Computed properties of Mg2ZnCl6 (C2/m)

The starting structure is that of MgCl2 (R-3m), with 1/3 of the Mg replaced by Zn in one ordered arrangement.

PBE+D3(BJ): plane-wave DFT (GPAW), gave the structure
HSE06@PBE: hybrid DFT (GPAW), at the PBE+D3(BJ) geometry
PET-OMat-S+D3(BJ): machine-learned potential, relaxed for itself
PBE+D3: plane-wave DFT (VASP), at the PBE+D3(BJ) geometry

Computing times, on virtual CPUs of a shared server
Method | k-points | One run
PBE+D3(BJ) (GPAW) | 7×4×7 | 4.4 min on 8 CPUs
PBE+D3 (VASP) | 7×4×7 | not given
HSE06@PBE (GPAW) | 4×2×4 | 9.7 min on 2 CPUs
PET-OMat-S+D3(BJ) | n/a | under 1 s on 1 CPU
One run is the wall time to compute the 9-atom cell from scratch, at fixed geometry with those k-points, plus any analysis of its bands, orbitals and charges, which differs between methods.

data_Mg2ZnCl6
_symmetry_space_group_name_H-M 'C2/m'
_symmetry_Int_Tables_number 12
_cell_length_a 15.589
_cell_length_b 3.594
_cell_length_c 7.151
_cell_angle_alpha 90
_cell_angle_beta 102.89
_cell_angle_gamma 90
loop_
_atom_site_label
_atom_site_fract_x
_atom_site_fract_y
_atom_site_fract_z
Mg1 0.1661 0 0.3319
Cl1 0.0019 0 0.2391
Cl2 0.3306 0 0.4244
Cl3 0.6625 0 0.0883
Zn1 0 0.5 0

Mg has 6 Cl at 2.49 to 2.50 Å; Zn has 6 Cl at 2.47 to 2.48 Å.

Property | Method and value
Band gap (eV) | PBE+D3(BJ) gives 4.59, HSE06@PBE gives 6.05, PBE+D3 gives 4.59
Formation energy (eV/atom) | PBE+D3(BJ) gives −1.746, PET-OMat-S+D3(BJ) gives −1.882
Volume per atom (Å³) | PBE+D3(BJ) gives 21.70, PET-OMat-S+D3(BJ) gives 21.78
Bulk modulus (GPa) | PET-OMat-S+D3(BJ) gives 26
Harmonic-mean electron mass (m_e) | PBE+D3 gives 0.521

In PBE+D3(BJ) the gap is indirect; the valence edge is mainly Cl p.

At 0 K, PET-OMat-S+D3(BJ) finds no imaginary vibration in a supercell of 18 atoms.